Relaxed structures: ScPd5Ag2

The outermost plane of Ag on both faces of a (100) film of ScPd5Ag2 was replaced by Cu, Zn or Au. The film has 32 atoms in its cell. They relaxed, at the in-plane lattice that an earlier step gave it.

A (100) film of ScPd5Ag2, about 8 Å thick ({110} on the underlying tetragonal axes), relaxed in PBEsol:
32
Lattice="15.6073 0 0 0 3.9803 0 0 0 18.9698" pbc="T T F"
Ag 3.873 1.99 6.452
Ag 11.734 1.99 6.452
Pd 1.868 0 6.581
Pd 5.894 0 6.559
Pd 9.713 0 6.559
Pd 13.74 0 6.581
Pd 0 1.99 6.6
Sc 7.804 1.99 6.607
Sc 0 0 8.498
Ag 3.89 0 8.465
Pd 7.804 0 8.463
Ag 11.718 0 8.465
Pd 1.944 1.99 8.506
Pd 5.873 1.99 8.476
Pd 9.735 1.99 8.476
Pd 13.663 1.99 8.506
Pd 1.931 0 10.494
Pd 5.86 0 10.464
Pd 9.748 0 10.464
Pd 13.676 0 10.494
Pd 0 1.99 10.507
Ag 3.914 1.99 10.505
Sc 7.804 1.99 10.472
Ag 11.693 1.99 10.505
Sc 0 0 12.363
Pd 7.804 0 12.369
Pd 1.909 1.99 12.411
Pd 5.936 1.99 12.389
Pd 9.671 1.99 12.389
Pd 13.698 1.99 12.411
Ag 3.931 0 12.518
Ag 11.677 0 12.518

A (100) film of ScPd5Ag2, about 8 Å thick ({110} on the underlying tetragonal axes), relaxed in r2SCAN:
32
Lattice="15.6073 0 0 0 3.9803 0 0 0 18.9698" pbc="T T F"
Ag 3.875 1.99 6.374
Ag 11.733 1.99 6.374
Pd 1.88 0 6.504
Pd 5.915 0 6.491
Pd 9.692 0 6.491
Pd 13.728 0 6.504
Pd 0 1.99 6.534
Sc 7.804 1.99 6.585
Ag 3.894 0 8.437
Ag 11.713 0 8.437
Sc 0 0 8.459
Pd 7.804 0 8.461
Pd 1.939 1.99 8.48
Pd 5.87 1.99 8.46
Pd 9.738 1.99 8.46
Pd 13.668 1.99 8.48
Pd 1.934 0 10.51
Pd 5.865 0 10.49
Pd 9.743 0 10.49
Pd 13.673 0 10.51
Pd 0 1.99 10.509
Ag 3.909 1.99 10.533
Sc 7.804 1.99 10.51
Ag 11.698 1.99 10.533
Sc 0 0 12.385
Pd 7.804 0 12.436
Pd 1.888 1.99 12.479
Pd 5.924 1.99 12.466
Pd 9.683 1.99 12.466
Pd 13.719 1.99 12.479
Ag 3.929 0 12.596
Ag 11.678 0 12.596

A (100) film of ScPd5Ag2, about 8 Å thick ({110} on the underlying tetragonal axes), with Cu for the outermost Ag, relaxed in PBEsol:
32
Lattice="15.6073 0 0 0 3.9803 0 0 0 19.0664" pbc="T T F"
Pd 1.996 0 6.634
Pd 5.78 0 6.613
Pd 9.828 0 6.613
Pd 13.611 0 6.634
Pd 0 1.99 6.636
Sc 7.804 1.99 6.66
Cu 3.879 1.99 6.802
Cu 11.728 1.99 6.802
Sc 0 0 8.486
Pd 7.804 0 8.463
Pd 5.887 1.99 8.507
Pd 9.721 1.99 8.507
Ag 3.891 0 8.555
Ag 11.717 0 8.555
Pd 1.923 1.99 8.555
Pd 13.684 1.99 8.555
Pd 5.88 0 10.511
Pd 9.727 0 10.511
Ag 3.913 1.99 10.512
Ag 11.694 1.99 10.512
Pd 1.917 0 10.56
Pd 13.69 0 10.56
Pd 0 1.99 10.604
Sc 7.804 1.99 10.581
Cu 3.924 0 12.265
Cu 11.683 0 12.265
Sc 0 0 12.406
Pd 7.804 0 12.431
Pd 5.807 1.99 12.432
Pd 9.8 1.99 12.432
Pd 2.024 1.99 12.453
Pd 13.583 1.99 12.453

A (100) film of ScPd5Ag2, about 8 Å thick ({110} on the underlying tetragonal axes), with Cu for the outermost Ag, relaxed in r2SCAN:
32
Lattice="15.6073 0 0 0 3.9803 0 0 0 19.0664" pbc="T T F"
Pd 5.789 0 6.547
Pd 9.818 0 6.547
Pd 2.036 0 6.555
Pd 13.571 0 6.555
Pd 0 1.99 6.567
Sc 7.804 1.99 6.64
Cu 3.877 1.99 6.75
Cu 11.73 1.99 6.75
Sc 0 0 8.428
Ag 3.897 0 8.533
Pd 7.804 0 8.458
Ag 11.711 0 8.533
Pd 1.914 1.99 8.53
Pd 5.885 1.99 8.488
Pd 9.723 1.99 8.488
Pd 13.693 1.99 8.53
Pd 5.889 0 10.537
Pd 9.718 0 10.537
Ag 3.907 1.99 10.534
Ag 11.7 1.99 10.534
Pd 1.919 0 10.578
Pd 13.688 0 10.578
Pd 0 1.99 10.608
Sc 7.804 1.99 10.639
Cu 3.926 0 12.317
Cu 11.681 0 12.317
Sc 0 0 12.426
Pd 7.804 0 12.5
Pd 2.014 1.99 12.519
Pd 5.767 1.99 12.512
Pd 9.84 1.99 12.512
Pd 13.593 1.99 12.519

A (100) film of ScPd5Ag2, about 8 Å thick ({110} on the underlying tetragonal axes), with Zn for the outermost Ag, relaxed in PBEsol:
32
Lattice="15.6073 0 0 0 3.9803 0 0 0 19.0664" pbc="T T F"
Pd 2.033 0 6.599
Pd 5.741 0 6.588
Pd 9.866 0 6.588
Pd 13.574 0 6.599
Pd 0 1.99 6.672
Zn 3.845 1.99 6.69
Sc 7.804 1.99 6.656
Zn 11.762 1.99 6.69
Pd 7.804 0 8.433
Sc 0 0 8.506
Pd 5.866 1.99 8.476
Pd 9.741 1.99 8.476
Ag 3.884 0 8.558
Ag 11.723 0 8.558
Pd 1.931 1.99 8.564
Pd 13.677 1.99 8.564
Pd 5.873 0 10.503
Pd 9.734 0 10.503
Ag 3.92 1.99 10.508
Ag 11.688 1.99 10.508
Pd 1.938 0 10.591
Pd 13.67 0 10.591
Pd 0 1.99 10.633
Sc 7.804 1.99 10.56
Sc 0 0 12.411
Zn 3.959 0 12.376
Pd 7.804 0 12.394
Zn 11.649 0 12.376
Pd 2.062 1.99 12.478
Pd 5.77 1.99 12.468
Pd 9.837 1.99 12.468
Pd 13.545 1.99 12.478

A (100) film of ScPd5Ag2, about 8 Å thick ({110} on the underlying tetragonal axes), with Zn for the outermost Ag, relaxed in r2SCAN:
32
Lattice="15.6073 0 0 0 3.9803 0 0 0 19.0664" pbc="T T F"
Pd 2.074 0 6.528
Pd 5.735 0 6.529
Pd 9.873 0 6.529
Pd 13.534 0 6.528
Pd 0 1.99 6.601
Zn 3.853 1.99 6.628
Sc 7.804 1.99 6.628
Zn 11.754 1.99 6.628
Pd 7.804 0 8.422
Sc 0 0 8.461
Ag 3.891 0 8.544
Ag 11.717 0 8.544
Pd 1.922 1.99 8.536
Pd 5.866 1.99 8.459
Pd 9.742 1.99 8.459
Pd 13.686 1.99 8.536
Pd 5.882 0 10.53
Pd 9.725 0 10.53
Ag 3.913 1.99 10.522
Ag 11.694 1.99 10.522
Pd 1.938 0 10.608
Pd 13.669 0 10.608
Pd 0 1.99 10.644
Sc 7.804 1.99 10.606
Sc 0 0 12.438
Zn 3.95 0 12.438
Zn 11.657 0 12.438
Pd 7.804 0 12.465
Pd 2.069 1.99 12.538
Pd 5.73 1.99 12.538
Pd 9.877 1.99 12.538
Pd 13.538 1.99 12.538

A (100) film of ScPd5Ag2, about 8 Å thick ({110} on the underlying tetragonal axes), with Au for the outermost Ag, relaxed in PBEsol:
32
Lattice="15.6073 0 0 0 3.9803 0 0 0 19.0664" pbc="T T F"
Au 3.858 1.99 6.526
Au 11.749 1.99 6.526
Pd 1.901 0 6.613
Pd 5.842 0 6.599
Pd 9.765 0 6.599
Pd 13.707 0 6.613
Pd 0 1.99 6.645
Sc 7.804 1.99 6.639
Sc 0 0 8.538
Ag 3.886 0 8.534
Pd 7.804 0 8.48
Ag 11.721 0 8.534
Pd 5.887 1.99 8.508
Pd 9.72 1.99 8.508
Pd 1.922 1.99 8.565
Pd 13.685 1.99 8.565
Pd 5.881 0 10.502
Pd 9.726 0 10.502
Ag 3.917 1.99 10.532
Sc 7.804 1.99 10.529
Ag 11.69 1.99 10.532
Pd 1.917 0 10.559
Pd 13.691 0 10.559
Pd 0 1.99 10.587
Sc 0 0 12.428
Pd 7.804 0 12.421
Au 3.946 0 12.54
Au 11.662 0 12.54
Pd 1.962 1.99 12.468
Pd 5.903 1.99 12.454
Pd 9.704 1.99 12.454
Pd 13.646 1.99 12.468

A (100) film of ScPd5Ag2, about 8 Å thick ({110} on the underlying tetragonal axes), with Au for the outermost Ag, relaxed in r2SCAN:
32
Lattice="15.6073 0 0 0 3.9803 0 0 0 19.0664" pbc="T T F"
Au 3.857 1.99 6.447
Au 11.75 1.99 6.447
Pd 1.898 0 6.536
Pd 5.873 0 6.526
Pd 9.734 0 6.526
Pd 13.709 0 6.536
Pd 0 1.99 6.579
Sc 7.804 1.99 6.62
Sc 0 0 8.507
Ag 3.892 0 8.503
Pd 7.804 0 8.482
Ag 11.716 0 8.503
Pd 1.918 1.99 8.539
Pd 5.881 1.99 8.493
Pd 9.727 1.99 8.493
Pd 13.69 1.99 8.539
Pd 5.886 0 10.527
Pd 9.721 0 10.527
Pd 1.923 0 10.574
Pd 13.684 0 10.574
Pd 0 1.99 10.584
Ag 3.912 1.99 10.564
Sc 7.804 1.99 10.56
Ag 11.695 1.99 10.564
Sc 0 0 12.446
Pd 7.804 0 12.488
Pd 1.931 1.99 12.54
Pd 5.905 1.99 12.53
Pd 9.702 1.99 12.53
Pd 13.677 1.99 12.54
Au 3.946 0 12.619
Au 11.661 0 12.619
